Relaxed structures from a DFT study of B on Hf's site in HfO2 (Pca21)

They can include metastable forms and reference structures, such as a clean host or a free molecule. Learned potentials proposed many of the starting structures, and made any amorphous part.

A periodic cell (BHf31O64, charge -1), relaxed in r2SCAN:
96
Lattice="10.4923 0 0 5.2462 -10.0601 0 5.2462 0 -10.1175" pbc="T T T"
Hf 18.534 -6.241 -10.05
Hf 13.37 -6.135 -10.075
Hf 15.94 -3.856 -10.096
Hf 10.678 -3.842 -10.107
Hf 13.311 -1.147 -10.097
B 11.066 -7.708 -10.009
O 14.507 -9.876 -8.871
O 11.834 -0.221 -8.885
O 19.634 -9.936 -8.793
O 11.94 -5.196 -8.834
O 17.182 -5.245 -8.83
O 14.571 -4.89 -8.835
O 9.311 -4.847 -8.832
O 6.7 -0.288 -8.765
O 11.175 -7.772 -8.611
O 16.448 -7.9 -8.319
O 13.827 -7.233 -8.316
O 5.945 -2.885 -8.289
O 11.204 -2.863 -8.313
O 13.847 -2.258 -8.332
O 8.594 -2.212 -8.3
O 8.562 -7.184 -8.241
Hf 5.066 -1.123 -7.654
Hf 12.925 -8.945 -7.637
Hf 18.205 -8.94 -7.627
Hf 7.684 -3.845 -7.572
Hf 10.299 -1.186 -7.615
Hf 10.29 -6.166 -7.538
Hf 15.575 -6.249 -7.549
Hf 12.94 -3.848 -7.548
O 14.303 -9.876 -6.363
O 11.705 -0.206 -6.362
O 9.083 -9.859 -6.291
O 6.423 -5.225 -6.297
O 11.658 -5.2 -6.285
O 9.047 -4.855 -6.302
O 14.288 -4.876 -6.303
O 6.426 -0.161 -6.312
O 12.35 -7.847 -5.89
O 7.153 -7.894 -5.779
O 9.778 -7.216 -5.78
O 15.011 -7.223 -5.755
O 7.156 -2.859 -5.772
O 12.4 -2.858 -5.763
O 4.532 -2.182 -5.799
O 9.793 -2.175 -5.793
Hf 15.923 -8.913 -5.081
Hf 5.401 -3.842 -5.057
Hf 8.051 -1.181 -5.059
Hf 13.301 -1.184 -5.061
Hf 10.648 -8.9 -5.038
Hf 8.028 -6.242 -5.033
Hf 13.267 -6.23 -5.034
Hf 10.652 -3.828 -5.003
O 11.906 -0.168 -3.856
O 9.271 -9.892 -3.768
O 14.537 -9.874 -3.838
O 6.659 -5.229 -3.775
O 11.922 -5.222 -3.77
O 9.29 -4.88 -3.782
O 14.544 -4.855 -3.783
O 6.663 -0.202 -3.8
O 11.208 -7.878 -3.275
O 5.946 -2.861 -3.252
O 3.322 -2.201 -3.261
O 8.592 -2.222 -3.312
O 5.949 -7.898 -3.244
O 8.559 -7.235 -3.218
O 13.839 -7.213 -3.208
O 11.199 -2.869 -3.208
Hf 7.636 -8.962 -2.508
Hf 12.956 -8.928 -2.521
Hf 5.11 -6.197 -2.545
Hf 10.318 -6.221 -2.524
Hf 12.945 -3.873 -2.489
Hf 7.7 -3.841 -2.522
Hf 5.059 -1.188 -2.51
Hf 10.318 -1.138 -2.458
O 14.185 -10.045 -1.386
O 1.366 -0.365 -1.376
O 6.472 -5.221 -1.251
O 9.095 -4.818 -1.255
O 6.39 -0.164 -1.278
O 9.079 -9.827 -1.242
O 11.693 -5.26 -1.243
O 3.84 -4.936 -1.248
O 12.454 -7.903 -0.704
O 9.756 -7.211 -0.726
O 1.96 -2.938 -0.664
O 7.152 -2.846 -0.743
O 4.519 -2.192 -0.738
O 9.808 -2.204 -0.704
O 7.03 -7.848 -0.612
O 4.725 -7.212 -0.556
Hf 10.647 -8.904 -0.003
Hf 2.732 -1.144 -0.007

A periodic cell (BHf31O64, charge +1), relaxed in r2SCAN:
96
Lattice="10.4923 0 0 5.2462 -10.0601 0 5.2462 0 -10.1175" pbc="T T T"
Hf 13.273 -6.143 -10.084
Hf 18.334 -6.136 -10.019
B 10.763 -8.949 -9.149
O 11.835 -10.035 -8.928
O 14.552 -9.856 -8.879
O 19.979 -9.67 -8.903
O 9.22 -4.769 -8.853
O 14.471 -4.807 -8.851
O 11.978 -0.115 -8.893
O 11.844 -5.232 -8.831
O 17.078 -5.159 -8.807
O 16.459 -7.805 -8.362
O 8.595 -7.145 -8.364
O 11.187 -2.827 -8.38
O 13.777 -7.162 -8.275
O 5.942 -2.798 -8.325
O 8.519 -2.084 -8.277
O 13.809 -2.084 -8.307
O 11.111 -7.989 -8.074
Hf 18.212 -8.835 -7.617
Hf 7.684 -3.785 -7.567
Hf 12.912 -3.805 -7.578
Hf 10.324 -1.158 -7.606
Hf 5.07 -1.148 -7.595
Hf 12.999 -8.863 -7.542
Hf 15.532 -6.173 -7.55
Hf 10.275 -6.143 -7.545
O 9.073 -9.844 -6.362
O 6.485 -0.192 -6.353
O 11.705 -0.154 -6.383
O 14.357 -9.852 -6.341
O 6.422 -5.177 -6.318
O 11.677 -5.182 -6.301
O 9.049 -4.84 -6.324
O 14.283 -4.81 -6.318
O 7.153 -7.853 -5.841
O 9.777 -7.179 -5.754
O 15.031 -7.164 -5.763
O 7.154 -2.838 -5.77
O 12.382 -2.823 -5.809
O 9.79 -2.173 -5.826
O 4.535 -2.139 -5.812
O 12.44 -7.891 -5.725
Hf 10.671 -8.88 -5.079
Hf 15.913 -8.878 -5.085
Hf 5.401 -3.805 -5.075
Hf 8.06 -1.159 -5.068
Hf 13.276 -1.149 -5.095
Hf 8.034 -6.217 -5.045
Hf 13.269 -6.184 -5.029
Hf 10.655 -3.823 -5.009
O 11.885 -0.156 -3.886
O 9.258 -9.872 -3.822
O 14.528 -9.855 -3.847
O 6.65 -5.202 -3.807
O 11.917 -5.21 -3.76
O 9.278 -4.863 -3.793
O 14.535 -4.811 -3.798
O 6.644 -0.204 -3.82
O 5.969 -7.882 -3.262
O 11.172 -7.889 -3.258
O 5.944 -2.861 -3.252
O 3.313 -2.192 -3.305
O 8.603 -2.22 -3.327
O 8.533 -7.22 -3.229
O 13.87 -7.203 -3.221
O 11.209 -2.865 -3.213
Hf 5.128 -6.154 -2.672
Hf 12.946 -8.903 -2.566
Hf 7.705 -3.83 -2.552
Hf 5.051 -1.168 -2.557
Hf 7.652 -8.981 -2.537
Hf 10.269 -6.233 -2.531
Hf 12.925 -3.837 -2.489
Hf 10.311 -1.114 -2.486
O 14.157 -10.04 -1.413
O 1.421 -0.452 -1.434
O 9.111 -9.846 -1.272
O 6.419 -5.294 -1.252
O 9.033 -4.83 -1.26
O 6.389 -0.187 -1.276
O 3.843 -5.168 -1.24
O 11.615 -5.236 -1.235
O 4.468 -2.249 -0.796
O 12.481 -7.86 -0.742
O 9.676 -7.227 -0.713
O 7.14 -2.865 -0.748
O 9.785 -2.178 -0.723
O 7.066 -7.975 -0.6
O 1.967 -2.974 -0.641
O 5.62 -8.223 -0.349
Hf 8.022 -1.176 -0.058
Hf 10.673 -8.88 -0.021
Hf 5.389 -3.877 -0.013
Hf 10.627 -3.826 0.001
Hf 2.772 -1.141 -0.049

A periodic cell (BHf31O64, charge +3), relaxed in r2SCAN:
96
Lattice="10.4923 0 0 5.2462 -10.0601 0 5.2462 0 -10.1175" pbc="T T T"
Hf 15.935 -8.852 -10.096
Hf 13.333 -6.073 -10.053
Hf 8.136 -1.276 -10.111
Hf 18.342 -6.157 -10.019
O 11.09 -8.167 -9.864
B 11.009 -9.884 -9.845
O 15.014 -0.093 -9.241
O 14.659 -9.893 -8.858
O 9.23 -4.795 -8.85
O 6.799 -0.152 -8.878
O 11.873 -5.201 -8.816
O 17.102 -5.163 -8.806
O 14.503 -4.795 -8.847
O 12.093 -0.045 -8.82
O 11.277 -7.843 -8.493
O 16.489 -7.744 -8.365
O 8.679 -7.244 -8.438
O 5.969 -2.808 -8.364
O 11.219 -2.794 -8.392
O 13.862 -7.176 -8.302
O 8.615 -2.14 -8.293
O 13.829 -2.133 -8.28
Hf 13.071 -8.877 -7.578
Hf 10.262 -6.073 -7.555
Hf 7.675 -3.786 -7.57
Hf 12.915 -3.782 -7.554
Hf 18.144 -8.726 -7.487
Hf 15.534 -6.138 -7.53
Hf 5.096 -1.214 -7.542
Hf 10.389 -1.164 -7.543
O 9.069 -9.841 -6.462
O 6.47 -0.128 -6.366
O 14.342 -9.831 -6.328
O 6.432 -5.161 -6.299
O 11.639 -5.137 -6.295
O 9.048 -4.814 -6.332
O 14.274 -4.809 -6.311
O 11.676 -0.107 -6.258
O 12.324 -7.786 -5.951
O 9.697 -7.211 -5.88
O 7.087 -7.807 -5.75
O 14.994 -7.171 -5.754
O 7.096 -2.783 -5.831
O 12.347 -2.77 -5.81
O 9.758 -2.151 -5.812
O 4.49 -2.122 -5.753
Hf 10.637 -8.862 -5.112
Hf 13.223 -6.176 -5.055
Hf 5.389 -3.787 -5.054
Hf 8.023 -1.139 -5.079
Hf 13.248 -1.117 -5.057
Hf 15.857 -8.842 -4.987
Hf 8.024 -6.149 -5.04
Hf 10.639 -3.788 -4.997
O 14.484 -9.858 -3.841
O 9.227 -9.818 -3.849
O 6.627 -5.179 -3.795
O 11.899 -5.192 -3.771
O 9.269 -4.868 -3.8
O 14.494 -4.773 -3.804
O 6.606 -0.182 -3.826
O 11.874 -0.165 -3.688
O 11.177 -7.835 -3.36
O 8.585 -2.218 -3.36
O 8.515 -7.214 -3.253
O 13.849 -7.208 -3.28
O 5.943 -2.84 -3.253
O 3.29 -2.159 -3.28
O 11.201 -2.845 -3.218
O 5.917 -7.872 -3.134
Hf 5.088 -6.098 -2.681
Hf 12.897 -8.884 -2.567
Hf 5.03 -1.151 -2.571
Hf 7.67 -8.882 -2.514
Hf 10.29 -6.209 -2.539
Hf 7.698 -3.809 -2.525
Hf 12.917 -3.839 -2.519
Hf 10.223 -1.139 -2.502
O 8.82 -0.002 -1.444
O 8.954 -9.941 -1.289
O 9.056 -4.845 -1.273
O 6.424 -5.318 -1.243
O 3.836 -5.176 -1.24
O 11.628 -5.222 -1.239
O 6.301 -0.163 -1.242
O 1.004 -0.2 -1.027
O 12.449 -7.837 -0.783
O 9.654 -7.273 -0.779
O 4.5 -2.297 -0.819
O 9.713 -2.261 -0.817
O 1.93 -2.904 -0.706
O 7.14 -2.885 -0.739
O 7.162 -7.921 -0.456
Hf 5.426 -3.889 -0.004
Hf 10.624 -3.825 -0.024
Hf 8.032 -1.181 -0.01

A periodic cell (BHf31O64, atomic moments summing to 0.9 μB), relaxed in r2SCAN:
96
Lattice="10.4923 0 0 5.2462 -10.0601 0 5.2462 0 -10.1175" pbc="T T T"
Hf 18.536 -6.234 -10.06
Hf 13.375 -6.122 -10.087
Hf 10.678 -3.852 -10.115
Hf 15.939 -3.86 -10.104
B 11.068 -7.716 -10.007
O 14.505 -9.876 -8.873
O 11.864 -0.202 -8.87
O 19.666 -9.96 -8.796
O 11.928 -5.201 -8.84
O 17.175 -5.249 -8.836
O 14.556 -4.872 -8.84
O 9.299 -4.835 -8.83
O 6.686 -0.315 -8.794
O 11.177 -7.795 -8.609
O 16.442 -7.895 -8.308
O 13.825 -7.22 -8.311
O 5.938 -2.897 -8.283
O 11.182 -2.853 -8.316
O 8.565 -2.173 -8.295
O 13.821 -2.228 -8.315
O 8.567 -7.187 -8.25
Hf 12.943 -8.914 -7.63
Hf 18.197 -8.908 -7.599
Hf 15.573 -6.23 -7.552
Hf 7.68 -3.858 -7.569
Hf 5.06 -1.17 -7.62
Hf 10.317 -1.168 -7.601
Hf 10.29 -6.162 -7.541
Hf 12.929 -3.851 -7.548
O 14.307 -9.863 -6.362
O 9.078 -9.865 -6.301
O 6.431 -5.218 -6.306
O 11.66 -5.192 -6.295
O 9.05 -4.855 -6.307
O 14.29 -4.866 -6.309
O 6.437 -0.162 -6.343
O 11.702 -0.192 -6.34
O 12.355 -7.844 -5.893
O 7.151 -7.889 -5.773
O 9.777 -7.218 -5.787
O 15.016 -7.213 -5.754
O 7.154 -2.854 -5.776
O 12.396 -2.851 -5.764
O 4.528 -2.177 -5.782
O 9.789 -2.165 -5.793
Hf 15.914 -8.898 -5.059
Hf 5.404 -3.843 -5.052
Hf 8.052 -1.179 -5.059
Hf 10.652 -8.899 -5.049
Hf 8.032 -6.231 -5.03
Hf 13.271 -6.221 -5.037
Hf 10.651 -3.822 -5.005
Hf 13.292 -1.18 -5.048
O 9.268 -9.88 -3.779
O 14.531 -9.872 -3.83
O 6.655 -5.227 -3.782
O 11.919 -5.218 -3.779
O 9.29 -4.876 -3.787
O 14.541 -4.851 -3.786
O 6.658 -0.197 -3.811
O 11.902 -0.173 -3.82
O 11.212 -7.878 -3.281
O 3.327 -2.191 -3.251
O 8.597 -2.214 -3.304
O 5.956 -7.893 -3.237
O 8.564 -7.227 -3.215
O 13.842 -7.212 -3.21
O 5.954 -2.86 -3.25
O 11.203 -2.869 -3.206
Hf 7.652 -8.937 -2.506
Hf 12.957 -8.922 -2.524
Hf 5.11 -6.192 -2.548
Hf 10.327 -6.216 -2.529
Hf 12.95 -3.874 -2.497
Hf 7.705 -3.845 -2.529
Hf 5.069 -1.179 -2.524
Hf 10.312 -1.144 -2.458
O 14.2 -10.031 -1.371
O 9.091 -9.827 -1.255
O 11.704 -5.259 -1.25
O 6.485 -5.228 -1.257
O 3.851 -4.931 -1.251
O 9.107 -4.816 -1.262
O 1.368 -0.355 -1.347
O 6.404 -0.171 -1.274
O 12.452 -7.902 -0.704
O 9.759 -7.208 -0.721
O 1.961 -2.939 -0.667
O 7.155 -2.859 -0.739
O 4.529 -2.192 -0.741
O 9.807 -2.201 -0.697
O 7.034 -7.848 -0.601
O 4.73 -7.215 -0.552
Hf 10.656 -8.898 -0.003
Hf 2.774 -1.169 -0.042
Hf 8.052 -1.163 -0.004

A periodic cell (BHf31O64, charge +2, atomic moments summing to 0.9 μB), relaxed in r2SCAN:
96
Lattice="10.4923 0 0 5.2462 -10.0601 0 5.2462 0 -10.1175" pbc="T T T"
Hf 13.314 -6.092 -10.074
Hf 18.335 -6.134 -10.028
B 10.772 -9.04 -9.085
O 11.855 -10.057 -8.906
O 14.56 -9.856 -8.875
O 19.997 -9.717 -8.887
O 9.217 -4.768 -8.858
O 14.47 -4.805 -8.861
O 11.994 -0.102 -8.892
O 11.839 -5.238 -8.832
O 17.077 -5.157 -8.812
O 16.461 -7.797 -8.367
O 8.612 -7.163 -8.392
O 11.186 -2.829 -8.382
O 13.78 -7.164 -8.293
O 5.939 -2.81 -8.323
O 8.519 -2.082 -8.286
O 13.809 -2.096 -8.306
O 11.11 -7.991 -8.117
Hf 18.203 -8.827 -7.601
Hf 7.686 -3.781 -7.571
Hf 12.904 -3.805 -7.576
Hf 5.064 -1.189 -7.558
Hf 10.328 -1.164 -7.602
Hf 13.027 -8.866 -7.535
Hf 15.539 -6.171 -7.548
Hf 10.264 -6.124 -7.549
O 9.063 -9.852 -6.357
O 6.477 -0.178 -6.35
O 11.692 -0.149 -6.381
O 14.353 -9.853 -6.331
O 6.428 -5.183 -6.319
O 11.671 -5.18 -6.302
O 9.049 -4.84 -6.33
O 14.287 -4.81 -6.329
O 12.415 -7.872 -5.761
O 7.138 -7.849 -5.83
O 9.758 -7.193 -5.787
O 15.018 -7.17 -5.77
O 7.142 -2.831 -5.779
O 12.373 -2.822 -5.815
O 9.778 -2.175 -5.827
O 4.525 -2.146 -5.792
Hf 10.661 -8.878 -5.076
Hf 15.902 -8.878 -5.077
Hf 5.404 -3.816 -5.078
Hf 8.053 -1.161 -5.062
Hf 13.264 -1.157 -5.095
Hf 8.03 -6.21 -5.049
Hf 13.258 -6.173 -5.038
Hf 10.648 -3.818 -5.009
O 11.882 -0.16 -3.889
O 9.256 -9.875 -3.821
O 14.524 -9.857 -3.837
O 6.642 -5.199 -3.809
O 11.91 -5.206 -3.764
O 9.275 -4.864 -3.798
O 14.522 -4.8 -3.81
O 6.639 -0.201 -3.819
O 11.176 -7.88 -3.271
O 3.309 -2.181 -3.291
O 8.601 -2.213 -3.317
O 5.97 -7.887 -3.223
O 8.535 -7.223 -3.238
O 13.874 -7.205 -3.235
O 5.944 -2.864 -3.249
O 11.211 -2.855 -3.218
Hf 5.119 -6.138 -2.691
Hf 7.685 -8.999 -2.594
Hf 12.945 -8.898 -2.564
Hf 7.706 -3.825 -2.551
Hf 5.061 -1.174 -2.555
Hf 10.279 -6.223 -2.537
Hf 12.921 -3.836 -2.5
Hf 10.312 -1.108 -2.483
O 14.181 -10.002 -1.388
O 1.409 -0.407 -1.415
O 9.098 -9.835 -1.27
O 6.433 -5.32 -1.251
O 9.052 -4.813 -1.268
O 6.395 -0.187 -1.275
O 3.852 -5.168 -1.247
O 11.621 -5.228 -1.238
O 12.468 -7.85 -0.753
O 4.469 -2.245 -0.795
O 9.658 -7.224 -0.72
O 1.963 -2.959 -0.654
O 7.142 -2.869 -0.746
O 9.784 -2.167 -0.727
O 7.033 -7.998 -0.552
O 5.678 -8.263 -0.309
Hf 8.029 -1.168 -0.054
Hf 10.677 -8.877 -0.02
Hf 5.392 -3.877 -0.016
Hf 10.636 -3.814 -0.006
Hf 2.777 -1.147 -0.048

A periodic cell (BHf63O128, charge -1), relaxed in r2SCAN:
192
Lattice="0 10.0601 10.1175 0 10.0601 -10.1175 -10.4923 10.0601 0" pbc="T T T"
O -3.815 14.909 -8.858
O -6.438 15.261 -8.859
O -1.346 10.203 -8.794
O -9.026 19.846 -8.766
O -7.131 17.913 -8.292
O -1.934 12.962 -8.242
Hf -0.175 8.95 -7.659
Hf -2.771 11.198 -7.624
Hf -5.418 13.908 -7.578
Hf -8.048 16.271 -7.584
O -1.404 10.273 -6.294
O -4.05 14.908 -6.327
O -6.67 15.271 -6.319
O -9.305 19.969 -6.314
O -8.643 22.356 -5.908
O -0.706 7.9 -5.778
O -3.335 12.229 -5.761
O -5.954 12.914 -5.767
O -0.712 12.923 -5.795
O -8.572 17.266 -5.767
O -3.342 17.272 -5.789
O -5.954 17.959 -5.766
Hf -2.435 8.881 -5.06
Hf -5.059 11.23 -5.058
Hf -2.466 13.907 -5.055
Hf -10.33 16.288 -5.069
Hf -5.08 16.269 -5.055
Hf -7.708 18.956 -5.065
Hf -10.333 21.295 -5.056
Hf -7.697 13.905 -5.04
O -1.194 5.224 -3.784
O -3.83 9.874 -3.801
O -6.462 10.249 -3.789
O -1.207 10.243 -3.783
O -9.083 14.901 -3.787
O -3.833 14.907 -3.798
O -6.459 15.279 -3.793
O -1.202 15.26 -3.793
O -9.076 19.946 -3.799
O -3.832 19.921 -3.8
O -6.455 20.312 -3.807
O -9.07 24.976 -3.788
O -1.916 12.906 -3.257
O -9.784 17.267 -3.251
O -1.9 17.905 -3.309
O -7.173 17.957 -3.252
O -9.779 22.311 -3.271
O -7.172 22.97 -3.276
O -1.919 7.878 -3.244
O -4.543 12.233 -3.243
O -7.179 12.919 -3.209
O -4.551 17.263 -3.247
Hf -0.134 3.873 -2.547
Hf -2.789 6.191 -2.503
Hf -5.422 8.888 -2.521
Hf -0.179 8.882 -2.528
Hf -8.088 11.176 -2.508
Hf -2.798 11.231 -2.528
Hf -5.425 13.913 -2.532
Hf -0.173 13.922 -2.523
Hf -8.04 16.277 -2.534
Hf -2.791 16.275 -2.525
Hf -5.422 18.953 -2.528
Hf -8.048 21.301 -2.527
O -1.553 20.152 -1.382
O -4.028 9.864 -1.268
O -1.421 10.24 -1.267
O -6.619 10.315 -1.252
O -9.257 14.915 -1.262
O -4.039 14.892 -1.26
O -6.63 15.325 -1.268
O -1.423 15.269 -1.266
O -9.303 19.937 -1.273
O -4.109 19.979 -1.275
O -6.694 20.306 -1.275
O -9.291 24.948 -1.259
O -1.409 5.144 -1.246
O -3.323 7.193 -0.713
O -5.953 7.897 -0.734
O -0.715 7.867 -0.731
O -3.34 12.234 -0.723
O -5.98 12.931 -0.712
O -0.718 12.904 -0.731
O -8.578 17.274 -0.729
O -3.333 17.278 -0.738
O -0.691 17.923 -0.702
O -5.956 17.962 -0.712
O -8.581 22.297 -0.723
O -3.279 22.294 -0.703
O -5.956 22.971 -0.742
O -8.544 27.264 -0.665
O -0.514 2.861 -0.554
O -8.708 12.292 -0.604
Hf -5.087 6.213 -0.003
Hf -7.748 8.924 -0.007
Hf -2.457 8.886 -0.001
Hf -5.073 11.23 -0.006
Hf -2.451 13.918 0.007
Hf -7.607 14.008 0.033
Hf -10.306 16.27 0.009
Hf -5.035 16.295 -0.003
Hf -7.704 18.955 -0.004
Hf -2.426 18.99 0.026
Hf -10.326 21.297 -0.001
Hf -5.09 21.299 0.004
Hf -7.697 23.982 0.002
Hf -10.314 26.324 0.029
Hf -2.451 3.831 0.065
B -9.917 12.417 0.11
O -9.085 19.939 1.248
O -3.902 19.913 1.249
O -1.187 5.237 1.286
O -3.837 9.875 1.254
O -6.449 10.248 1.26
O -1.216 10.248 1.25
O -9.051 14.945 1.273
O -3.823 14.902 1.27
O -1.198 15.242 1.269
O -6.435 15.291 1.267
O -6.478 20.321 1.254
O -9.066 24.941 1.278
O -9.81 12.358 1.504
O -4.533 7.206 1.802
O -1.921 7.891 1.801
O -4.544 12.237 1.814
O -7.159 12.918 1.793
O -1.917 12.902 1.814
O -9.783 17.287 1.795
O -4.542 17.259 1.821
O -1.893 17.88 1.8
O -7.167 17.959 1.808
O -9.792 22.29 1.809
O -4.53 22.303 1.793
O -7.157 22.97 1.804
O -9.791 27.302 1.832
Hf -2.802 6.218 2.537
Hf -5.432 8.876 2.528
Hf -0.178 8.899 2.519
Hf -8.049 11.191 2.475
Hf -2.805 11.231 2.532
Hf -5.42 13.91 2.547
Hf -0.169 13.911 2.545
Hf -2.789 16.26 2.542
Hf -5.417 18.955 2.517
Hf -8.045 21.295 2.522
Hf -0.196 3.904 2.573
Hf -8.048 16.296 2.558
O -1.435 5.225 3.803
O -4.053 9.884 3.787
O -6.692 10.253 3.77
O -1.415 10.252 3.775
O -4.054 14.892 3.814
O -9.315 14.952 3.807
O -6.682 15.272 3.792
O -1.426 15.269 3.806
O -9.284 19.939 3.765
O -4.022 19.924 3.781
O -6.65 20.313 3.785
O -9.297 24.966 3.808
O -0.707 7.889 4.307
O -3.326 12.238 4.347
O -5.97 12.909 4.339
O -8.58 17.288 4.347
O -3.326 17.258 4.35
O -5.949 17.944 4.333
O -8.575 22.303 4.322
O -0.709 12.922 4.359
Hf -10.318 21.288 5.049
Hf -2.438 8.884 5.065
Hf -5.074 11.238 5.063
Hf -7.717 13.917 5.052
Hf -2.445 13.911 5.088
Hf -10.331 16.303 5.106
Hf -5.071 16.271 5.074
Hf -7.685 18.96 5.059
O -1.201 10.258 6.288
O -3.817 14.909 6.336
O -6.447 15.274 6.317
O -9.072 19.975 6.261
O -4.542 12.245 6.853
O -1.889 12.927 6.927
O -9.783 17.279 6.893
O -4.533 17.263 6.881
O -7.156 17.947 6.857
O -9.778 22.3 6.874
Hf -2.786 11.209 7.593
Hf -5.418 13.921 7.585
Hf -8.05 16.281 7.61
Hf -0.168 8.941 7.673
O -9.103 19.776 8.741
O -6.663 15.272 8.847
O -4.052 14.904 8.857

A periodic cell (BHf63O128, charge +1), relaxed in r2SCAN:
192
Lattice="0 10.0601 10.1175 0 10.0601 -10.1175 -10.4923 10.0601 0" pbc="T T T"
O -0.994 10.41 -8.881
O -3.897 14.938 -8.813
O -6.479 15.283 -8.838
O -1.888 12.941 -8.337
O -7.207 17.981 -8.275
Hf -0.16 8.865 -7.571
Hf -2.764 11.262 -7.578
Hf -5.449 13.918 -7.557
Hf -8.041 16.261 -7.579
O -1.411 10.237 -6.343
O -4.057 14.902 -6.305
O -6.68 15.258 -6.307
O -9.249 19.9 -6.328
O -0.705 7.891 -5.779
O -3.338 12.232 -5.787
O -5.959 12.901 -5.767
O -8.577 17.25 -5.761
O -3.344 17.261 -5.77
O -5.96 17.932 -5.769
O -0.724 12.912 -5.746
O -8.548 22.275 -5.711
Hf -2.456 8.887 -5.059
Hf -10.317 16.277 -5.077
Hf -10.308 21.284 -5.063
Hf -5.078 11.219 -5.049
Hf -7.696 13.878 -5.04
Hf -2.47 13.908 -5.029
Hf -5.086 16.255 -5.03
Hf -7.695 18.932 -5.044
O -1.196 5.235 -3.791
O -3.84 9.861 -3.799
O -6.471 10.227 -3.794
O -1.212 10.231 -3.808
O -9.088 14.891 -3.801
O -3.843 14.889 -3.775
O -1.207 15.242 -3.788
O -6.466 15.253 -3.777
O -9.087 19.91 -3.795
O -3.827 19.907 -3.79
O -6.453 20.293 -3.782
O -9.066 24.957 -3.772
O -1.928 7.859 -3.258
O -1.897 17.886 -3.306
O -4.552 12.214 -3.241
O -7.184 12.887 -3.22
O -1.935 12.896 -3.235
O -9.786 17.236 -3.24
O -4.552 17.25 -3.234
O -7.171 17.928 -3.238
O -9.8 22.268 -3.239
O -7.16 22.963 -3.224
Hf -0.109 3.888 -2.664
Hf -2.791 6.184 -2.49
Hf -5.418 8.881 -2.532
Hf -0.183 8.865 -2.538
Hf -8.083 11.128 -2.53
Hf -2.8 11.217 -2.518
Hf -5.451 13.885 -2.509
Hf -0.18 13.89 -2.514
Hf -8.036 16.264 -2.518
Hf -2.792 16.255 -2.529
Hf -5.419 18.944 -2.511
Hf -8.048 21.273 -2.523
O -1.557 20.122 -1.388
O -4.019 9.832 -1.261
O -1.417 10.205 -1.271
O -6.598 10.283 -1.259
O -6.673 15.27 -1.251
O -1.432 15.251 -1.258
O -9.303 19.891 -1.262
O -4.102 19.959 -1.252
O -6.694 20.286 -1.254
O -9.295 24.923 -1.256
O -1.392 4.884 -1.235
O -9.301 14.801 -1.247
O -4.064 14.882 -1.243
O -0.751 7.773 -0.768
O -3.32 7.15 -0.69
O -5.974 7.902 -0.732
O -3.368 12.228 -0.722
O -6.063 12.878 -0.693
O -0.729 12.887 -0.712
O -8.585 17.208 -0.702
O -3.332 17.277 -0.738
O -5.965 17.925 -0.716
O -0.688 17.905 -0.698
O -8.575 22.273 -0.714
O -3.201 22.302 -0.716
O -5.925 22.962 -0.708
O -8.682 12.137 -0.584
O -8.532 27.24 -0.643
O -10.125 11.874 -0.323
Hf -5.13 6.227 0.008
Hf -7.726 8.919 -0.029
Hf -2.46 8.87 0.004
Hf -5.078 11.206 0.003
Hf -2.463 13.906 0.015
Hf -7.691 13.953 0.048
Hf -10.326 16.215 0.022
Hf -5.067 16.259 0.003
Hf -7.697 18.916 0.007
Hf -2.431 18.937 -0.024
Hf -10.318 21.278 0
Hf -5.058 21.291 0.021
Hf -7.706 23.961 0.007
Hf -10.307 26.296 0.009
Hf -2.619 3.901 0.115
B -10.215 11.132 0.988
O -9.147 10.053 1.212
O -1.207 10.224 1.244
O -1.259 5.239 1.274
O -3.842 9.871 1.258
O -6.476 10.251 1.281
O -9.127 14.845 1.3
O -3.835 14.91 1.282
O -6.476 15.27 1.263
O -1.215 15.282 1.279
O -9.063 19.923 1.252
O -3.734 19.982 1.264
O -6.408 20.283 1.261
O -9.081 24.937 1.281
O -4.565 7.22 1.81
O -1.932 7.893 1.815
O -4.56 12.234 1.816
O -1.924 12.908 1.82
O -9.792 17.242 1.786
O -4.519 17.278 1.791
O -7.164 17.935 1.833
O -1.899 18.009 1.829
O -9.793 22.277 1.813
O -4.495 22.346 1.786
O -7.152 22.957 1.808
O -9.781 27.326 1.821
O -7.202 12.941 1.857
O -9.868 12.095 2.059
Hf -5.435 8.885 2.547
Hf -0.172 8.876 2.523
Hf -2.805 11.224 2.533
Hf -0.173 13.906 2.54
Hf -2.786 16.28 2.535
Hf -5.399 18.936 2.544
Hf -8.043 21.279 2.527
Hf -0.207 3.883 2.59
Hf -2.817 6.239 2.568
Hf -7.976 11.242 2.6
Hf -5.415 13.915 2.558
Hf -8.056 16.259 2.559
O -1.434 5.198 3.8
O -4.036 9.874 3.793
O -6.64 10.242 3.825
O -1.405 10.244 3.77
O -9.298 14.902 3.827
O -4.036 14.907 3.809
O -6.661 15.277 3.803
O -1.425 15.277 3.803
O -9.282 19.919 3.76
O -4.034 19.94 3.788
O -6.657 20.299 3.789
O -9.295 24.961 3.798
O -0.706 7.866 4.308
O -3.319 12.228 4.345
O -5.944 12.907 4.348
O -8.58 17.257 4.336
O -3.33 17.268 4.333
O -5.935 17.938 4.339
O -8.577 22.284 4.318
O -0.696 12.931 4.366
Hf -7.692 18.933 5.05
Hf -10.322 21.27 5.037
Hf -2.431 8.877 5.069
Hf -5.06 11.225 5.084
Hf -7.69 13.919 5.093
Hf -2.45 13.903 5.072
Hf -10.326 16.276 5.113
Hf -5.066 16.259 5.083
O -9.085 19.947 6.245
O -1.199 10.239 6.286
O -6.433 15.256 6.332
O -3.801 14.894 6.352
O -7.14 17.92 6.846
O -4.525 12.23 6.871
O -1.852 12.897 6.894
O -4.51 17.239 6.9
O -9.78 17.256 6.893
O -9.764 22.278 6.874
Hf -2.769 11.203 7.582
Hf -5.417 13.897 7.6
Hf -8.047 16.27 7.62
Hf -0.169 8.913 7.655
O -9.059 19.679 8.7
O -4.076 14.909 8.888
O -6.668 15.252 8.862
